Relaxed structures: LiIO3

A uniaxial stress strained LiIO3 along [0001]. Positive strain is tensile. The atoms and the rest of the lattice relaxed, so that the only stress is the imposed one.

LiIO3 (P63), +3% uniaxial strain along [0001], relaxed in PBEsol (VASP):
{"group": "P6_3", "cell": {"a": 5.391, "c": 5.215}, "sites": [["I", "2b", "1/3", "2/3", 0.0028], ["Li", "2a", 0, 0, 0.0771], ["O", "6c", 0.0758, 0.7378, 0.8368]]}

LiIO3 (P63), +3% uniaxial strain along [0001], relaxed in LDA (GPAW):
{"group": "P6_3", "cell": {"a": 5.318, "c": 5.036}, "sites": [["I", "2b", "1/3", "2/3", 0.0142], ["Li", "2a", 0, 0, 0.0766], ["O", "6c", 0.0591, 0.7249, 0.8332]]}

LiIO3 (P63), +3% uniaxial strain along [0001], other dimensions held, relaxed in PBEsol (VASP):
{"group": "P6_3", "cell": {"a": 5.404, "c": 5.215}, "sites": [["I", "2b", "1/3", "2/3", 0.0026], ["Li", "2a", 0, 0, 0.0771], ["O", "6c", 0.0771, 0.7388, 0.8369]]}

LiIO3 (P63), +3% uniaxial strain along [0001], other dimensions held, relaxed in LDA (GPAW):
{"group": "P6_3", "cell": {"a": 5.34, "c": 5.036}, "sites": [["I", "2b", "1/3", "2/3", 0.0138], ["Li", "2a", 0, 0, 0.076], ["O", "6c", 0.0609, 0.7261, 0.8336]]}
